Relaxed structures: Pt7PdGe3Si5

One point defect at a time was put into Pt7PdGe3Si5: Si vacancy (site 3 of 5); Si vacancy (site 4 of 5); Ge vacancy (next to 2 Ge, 2 Pd and 4 Pt). The perfect cell has 32 atoms. Its lattice was held, and the atoms relaxed.

Pt7PdGe3Si5 (Pm), relaxed in r2SCAN:
{"group": "Pm", "cell": {"a": 8.297, "b": 3.617, "c": 8.312, "beta": 93.36}, "sites": [["Ge", "1a", 0.1131, 0, 0.2029], ["Ge", "1b", 0.3849, 0.5, 0.2992], ["Ge", "1b", 0.7999, 0.5, 0.3804], ["Pd", "1a", 0.4103, 0, 0.0856], ["Pt", "1a", 0.1069, 0, 0.9019], ["Pt", "1a", 0.5939, 0, 0.4039], ["Pt", "1a", 0.9056, 0, 0.6112], ["Pt", "1b", 0.097, 0.5, 0.4194], ["Pt", "1b", 0.4007, 0.5, 0.603], ["Pt", "1b", 0.5943, 0.5, 0.8944], ["Pt", "1b", 0.8947, 0.5, 0.0858], ["Si", "1a", 0.2016, 0, 0.6211], ["Si", "1a", 0.6203, 0, 0.6981], ["Si", "1a", 0.6991, 0, 0.1145], ["Si", "1b", 0.2998, 0.5, 0.88], ["Si", "1b", 0.8779, 0.5, 0.7986]]}

Pt7PdGe3Si5 (Pm), relaxed in PBEsol:
{"group": "Pm", "cell": {"a": 8.246, "b": 3.61, "c": 8.26, "beta": 93.33}, "sites": [["Ge", "1a", 0.1131, 0, 0.2043], ["Ge", "1b", 0.3843, 0.5, 0.297], ["Ge", "1b", 0.7987, 0.5, 0.3806], ["Pd", "1a", 0.4084, 0, 0.0832], ["Pt", "1a", 0.1033, 0, 0.9012], ["Pt", "1a", 0.5916, 0, 0.4032], ["Pt", "1a", 0.9049, 0, 0.6079], ["Pt", "1b", 0.0979, 0.5, 0.4216], ["Pt", "1b", 0.404, 0.5, 0.6035], ["Pt", "1b", 0.5954, 0.5, 0.8977], ["Pt", "1b", 0.8976, 0.5, 0.0869], ["Si", "1a", 0.2033, 0, 0.621], ["Si", "1a", 0.6199, 0, 0.6992], ["Si", "1a", 0.6994, 0, 0.1141], ["Si", "1b", 0.2988, 0.5, 0.881], ["Si", "1b", 0.8793, 0.5, 0.7976]]}

A neutral Si vacancy (site 3 of 5) in Pt7PdGe3Si5 (Pm), 32-atom cell, relaxed in r2SCAN:
31
Lattice="0 -7.2332 0 8.3119 0 -0.0213 -0.4645 3.6166 8.2838" pbc="T T T"
Pt 3.194 -3.627 0.767
Pt 3.194 0.01 0.767
Pt 7.439 -5.425 0.897
Pt 7.559 -1.808 0.858
Si 1.556 -5.425 0.968
Si 1.619 -1.808 0.959
Ge 4.995 -5.425 1.633
Ge 5.058 -1.808 1.611
Si 7.228 -3.607 2.502
Si 7.228 -0.01 2.502
Si 2.327 -3.64 3.19
Si 2.327 0.024 3.19
Pt 0.745 -5.425 3.297
Pt 4.75 -3.593 3.321
Pt 4.75 -0.023 3.321
Pt 0.726 -1.808 3.369
Pd 7.342 -3.565 4.889
Pd 7.342 -0.052 4.889
Pt 3.087 1.808 4.949
Pt 3.031 -1.808 4.986
Ge 5.615 1.808 5.044
Ge 5.536 -1.808 5.074
Si 0.667 -1.808 5.824
Si 2.675 -3.687 6.566
Si 2.675 0.071 6.566
Ge 6.257 -3.628 7.288
Ge 6.257 0.012 7.288
Pt 4.425 -1.808 7.442
Pt 4.439 1.808 7.441
Pt 0.425 -3.537 7.499
Pt 0.425 -0.08 7.499

A neutral Si vacancy (site 3 of 5) in Pt7PdGe3Si5 (Pm), 32-atom cell, relaxed in PBEsol:
31
Lattice="0 -7.2197 0 8.2603 0 -0.019 -0.4595 3.6098 8.2327" pbc="T T T"
Pt 3.196 -3.621 0.77
Pt 7.501 -1.805 0.833
Pt 3.196 0.011 0.77
Pt 7.39 -5.415 0.865
Si 1.617 -1.805 0.945
Si 1.555 -5.415 0.967
Ge 4.965 -5.415 1.634
Ge 5.023 -1.805 1.61
Si 7.191 -3.603 2.487
Si 7.191 -0.007 2.487
Si 2.303 -3.634 3.172
Si 2.303 0.024 3.172
Pt 0.708 -5.415 3.289
Pt 4.73 -3.586 3.32
Pt 0.697 -1.805 3.341
Pt 4.73 -0.024 3.32
Pd 7.318 -3.568 4.875
Pt 3.014 -1.805 4.93
Pd 7.318 -0.042 4.875
Pt 3.068 1.805 4.892
Ge 5.527 -1.805 5.046
Ge 5.598 1.805 5.013
Si 0.657 -1.805 5.796
Si 2.664 -3.681 6.515
Si 2.664 0.071 6.515
Ge 6.206 -3.62 7.248
Ge 6.206 0.01 7.248
Pt 4.373 -1.805 7.39
Pt 4.393 1.805 7.389
Pt 0.425 -3.544 7.468
Pt 0.425 -0.066 7.468

A neutral Si vacancy (site 4 of 5) in Pt7PdGe3Si5 (Pm), 32-atom cell, relaxed in r2SCAN:
31
Lattice="0 -7.2332 0 8.3119 0 -0.0213 -0.4645 3.6166 8.2838" pbc="T T T"
Pt 3.247 -3.562 0.791
Pt 3.247 -0.055 0.791
Pt 7.519 -5.425 0.909
Pt 7.568 -1.808 0.898
Si 1.644 -1.808 0.999
Ge 5.022 -5.425 1.606
Ge 5.035 -1.808 1.596
Si 7.281 -3.643 2.487
Si 7.281 0.027 2.487
Si 2.286 -3.678 3.029
Si 2.286 0.061 3.029
Pt 4.734 -3.625 3.323
Pt 4.734 0.008 3.323
Pt 0.679 -5.425 3.41
Pt 0.709 -1.808 3.386
Pd 7.299 -3.581 4.884
Pd 7.299 -0.035 4.884
Pt 2.978 -1.808 4.961
Pt 3.007 1.808 4.972
Ge 5.549 1.808 5.048
Ge 5.484 -1.808 5.056
Si 0.655 1.808 5.8
Si 0.671 -1.808 5.874
Si 2.76 -3.61 6.64
Si 2.76 -0.006 6.64
Pt 0.426 -3.661 7.42
Ge 6.246 -3.576 7.359
Pt 4.37 -1.808 7.446
Pt 0.426 0.044 7.42
Ge 6.246 -0.041 7.359
Pt 4.484 1.808 7.38

A neutral Si vacancy (site 4 of 5) in Pt7PdGe3Si5 (Pm), 32-atom cell, relaxed in PBEsol:
31
Lattice="0 -7.2197 0 8.2603 0 -0.019 -0.4595 3.6098 8.2327" pbc="T T T"
Pt 3.241 -3.572 0.79
Pt 3.241 -0.038 0.79
Pt 7.496 -5.415 0.881
Pt 7.512 -1.805 0.868
Si 1.644 -1.805 0.982
Ge 5.006 -5.415 1.602
Ge 5 -1.805 1.597
Si 7.237 -3.636 2.468
Si 7.237 0.026 2.468
Si 2.266 -3.674 3.018
Si 2.266 0.064 3.018
Pt 4.714 -3.618 3.32
Pt 4.714 0.008 3.32
Pt 0.651 -5.415 3.389
Pt 0.679 -1.805 3.354
Pd 7.27 -3.572 4.87
Pt 2.958 -1.805 4.898
Pd 7.27 -0.038 4.87
Pt 2.992 1.805 4.916
Ge 5.466 -1.805 5.029
Ge 5.535 1.805 5.024
Si 0.658 -1.805 5.841
Si 0.638 1.805 5.78
Si 2.745 -3.605 6.584
Si 2.745 -0.005 6.584
Ge 6.197 -3.567 7.319
Ge 6.197 -0.043 7.319
Pt 4.435 1.805 7.335
Pt 0.428 -3.647 7.403
Pt 4.327 -1.805 7.39
Pt 0.428 0.037 7.403

A neutral Ge vacancy (next to 2 Ge, 2 Pd and 4 Pt) in Pt7PdGe3Si5 (Pm), 32-atom cell, relaxed in r2SCAN:
31
Lattice="0 -7.2332 0 8.3119 0 -0.0213 -0.4645 3.6166 8.2838" pbc="T T T"
Pt 7.488 -5.425 0.804
Pt 3.166 -3.634 0.762
Pt 3.166 0.017 0.762
Pt 7.54 -1.808 0.889
Si 1.56 -5.425 0.979
Si 1.615 -1.808 1.006
Ge 5.035 -5.425 1.713
Ge 5.021 -1.808 1.663
Si 7.171 -3.642 2.5
Si 7.171 0.026 2.5
Si 2.343 -3.654 3.158
Si 2.343 0.037 3.158
Pt 0.629 -5.425 3.338
Pt 0.756 -1.808 3.346
Pt 4.761 -3.608 3.357
Pt 4.761 -0.009 3.357
Pd 7.353 -3.579 4.887
Pd 7.353 -0.038 4.887
Pt 3.054 -1.808 5.019
Pt 3.042 1.808 4.988
Ge 5.56 -1.808 5.057
Si 0.677 -1.808 5.798
Si 0.684 1.808 5.765
Si 2.832 -3.646 6.606
Si 2.832 0.03 6.606
Ge 6.197 -3.688 7.2
Ge 6.197 0.072 7.2
Pt 0.395 -3.629 7.393
Pt 0.395 0.012 7.393
Pt 4.473 -1.808 7.523
Pt 4.435 1.808 7.502

A neutral Ge vacancy (next to 2 Ge, 2 Pd and 4 Pt) in Pt7PdGe3Si5 (Pm), 32-atom cell, relaxed in PBEsol:
31
Lattice="0 -7.2197 0 8.2603 0 -0.019 -0.4595 3.6098 8.2327" pbc="T T T"
Pt 7.432 -5.415 0.776
Pt 3.172 -3.629 0.768
Pt 3.172 0.019 0.768
Pt 7.484 -1.805 0.857
Si 1.557 -5.415 0.964
Si 1.613 -1.805 0.989
Ge 4.999 -5.415 1.706
Ge 4.984 -1.805 1.674
Si 7.135 -3.634 2.48
Si 7.135 0.024 2.48
Si 2.325 -3.645 3.148
Si 2.325 0.035 3.148
Pt 0.609 -5.415 3.308
Pt 0.718 -1.805 3.315
Pt 4.745 -3.611 3.365
Pt 4.745 0.001 3.365
Pd 7.32 -3.587 4.87
Pd 7.32 -0.023 4.87
Pt 3.035 1.805 4.935
Pt 3.032 -1.805 4.958
Ge 5.546 -1.805 5.031
Si 0.678 1.805 5.737
Si 0.663 -1.805 5.766
Si 2.816 -3.637 6.556
Si 2.816 0.027 6.556
Ge 6.15 -3.687 7.156
Ge 6.15 0.077 7.156
Pt 0.398 -3.62 7.373
Pt 0.398 0.01 7.373
Pt 4.426 -1.805 7.464
Pt 4.388 1.805 7.456
